Computed properties of Al2HfO5 (C2/c)

Al2HfO5 was modelled from Lu2TiO5 (C2/c) by replacing Ti by Hf, then replacing Lu by Al.

Our DFT code relaxed the cell in r2SCAN, with our DFT code's soft PAW datasets, plane waves to 500 eV, Gaussian smearing of 0.02 eV. That geometry also served for the hybrid HSE06 (our DFT code). A copy was also relaxed with PBEsol (our DFT code).

Computing times, on virtual CPUs of a shared AMD EPYC server
Method | k-points | One run
r2SCAN (our DFT code) | 5×5×4 | 55 s on 1 CPU
PBEsol (our DFT code) | 5×5×4 | 32 s on 1 CPU
r2SCAN+D3(BJ)-ATM (our DFT code) | 5×5×4 | 24 s on 1 CPU
HSE06 (our DFT code) | 3×3×2 | 35 s on 1 CPU
PBE0+SOC (our DFT code) | 3×3×2 | 2.7 min on 2 CPUs
HSE06+BSE (VASP) | 5×5×3 | not given
One run is the wall time to compute the 16-atom cell from scratch, at fixed geometry with those k-points, plus any analysis of its bands, orbitals and charges, which differs between methods. The time of a method with +BSE in its name includes its semilocal bands and screening, but not the run whose gap it borrows.

Property | r2SCAN | HSE06 | PBEsol
Band gap (eV) | 4.60 | 5.74 | 3.97
Formation energy (eV/atom) | −3.375 | n/a | −3.156
Volume per atom (Å³) | 10.15 | n/a | 10.17
Mean static permittivity | 16.9 | n/a | 18.0
Bulk modulus (GPa) | n/a | n/a | 207
Harmonic-mean hole mass (m_e) | 1.29 | n/a | 1.23

In r2SCAN the gap is indirect; the valence edge is mainly O p; the conduction edge is mainly Hf d. Excitons were added by the Bethe-Salpeter equation (HSE06+BSE, in VASP), on PBEsol bands moved rigidly to the gap of HSE06. In tests, such excitons' binding energies lay up to 35% above those of published calculations. The ions are held still. In a polar crystal their screening weakens the real binding, at times severalfold if it is well under 1 eV. The equation's k-mesh and limited bands can put its refractive index 5% off, or 10% near the absorption edge. HSE06's gap is often 1 to 3 eV too narrow in a wide-gap crystal, and about 1 eV in a thin film, which puts the excitons too low by as much, and an index up to 15% too high. In HSE06+BSE, the lowest direct exciton's binding energy is 0.82 eV and the mean refractive index at 589 nm is 1.97. The binding energy counts from the smallest direct gap, and that exciton is dark or weak.

At 0 K, r2SCAN finds no imaginary vibration at the zone centre.

The crystal is monoclinic (C2/c). Its primitive cell in extended XYZ format, in Å:
16
Lattice="4.8002 -2.5629 0.0149 4.8002 2.5629 0.0149 -2.5062 0 6.5917" pbc="T T T"
O 4.174 -1.448 1.663
O 2.921 1.448 4.959
O 3.236 -0.736 6.221
O 3.858 0.736 0.401
O 2.605 -0.736 3.697
O 4.489 0.736 2.925
O 0.228 0.868 4.423
O 6.866 -0.868 2.198
O 5.613 0.868 5.494
O 1.481 -0.868 1.128
Hf 0 0 0
Hf -1.253 0 3.296
Al 5.511 0.039 1.432
Al 1.583 -0.039 5.189
Al 2.836 0.039 1.893
Al 4.258 -0.039 4.728

Hf has 6 O at 2.05 to 2.09 Å; Al has 6 O at 1.80 to 2.07 Å.